Ta2W3MoN6 (P3m1)

The starting structure is that of WN (P6_3mc), with 1/3 of the W replaced by Ta and 1/6 of the W replaced by Mo in one ordered arrangement.

The geometry is from PBE (VASP, 520 eV cutoff) under symmetry constraints. Values from the machine-learned potential PET-OMat-S follow a separate relaxation.

Computing times, on virtual CPUs of a shared server
Method | k-points | One run
PBE (VASP) | 12×12×2 | 3.1 min on 2 CPUs
r2SCAN+rVV10 (VASP) | 12×12×2 | 12 min on 4 CPUs
PET-OMat-S | n/a | under 1 s on 1 CPU
One run is the wall time to compute the 12-atom cell from scratch, at fixed geometry with those k-points, plus any analysis of its bands, orbitals and charges, which differs between methods.

The density of states is a broadened average over interpolated bands, and can be 20% or more from the value at the Fermi level itself.

The crystal is trigonal (P3m1). Its primitive cell in fractional coordinates:
a, b, c = 3.015, 3.015, 18.82 Å; α, β, γ = 90°, 90°, 120°
N 0.3333 0.6667 0.0086
N 0.6667 0.3333 0.1772
N 0.3333 0.6667 0.3447
N 0.6667 0.3333 0.5099
N 0.3333 0.6667 0.6776
N 0.6667 0.3333 0.8409
Mo 0.3333 0.6667 0.7833
Ta 0.3333 0.6667 0.1145
Ta 0.6667 0.3333 0.2825
W 0.3333 0.6667 0.449
W 0.6667 0.3333 0.6158
W 0.6667 0.3333 0.9459

Property | Method and value
Formation energy (eV/atom) | PBE gives −0.285, PET-OMat-S gives −0.346
Volume per atom (Å³) | PBE gives 12.35, PET-OMat-S gives 12.32
Bulk modulus (GPa) | PET-OMat-S gives 264
Density of states within 0.4 eV of E_F (states/eV per atom) | PBE gives 0.64

It has no band gap in PBE. Local-orbital PBE in the program SIESTA disagrees on the formation energy, giving −0.470 eV/atom.

At 0 K, PET-OMat-S finds no imaginary vibration in a supercell of 48 atoms.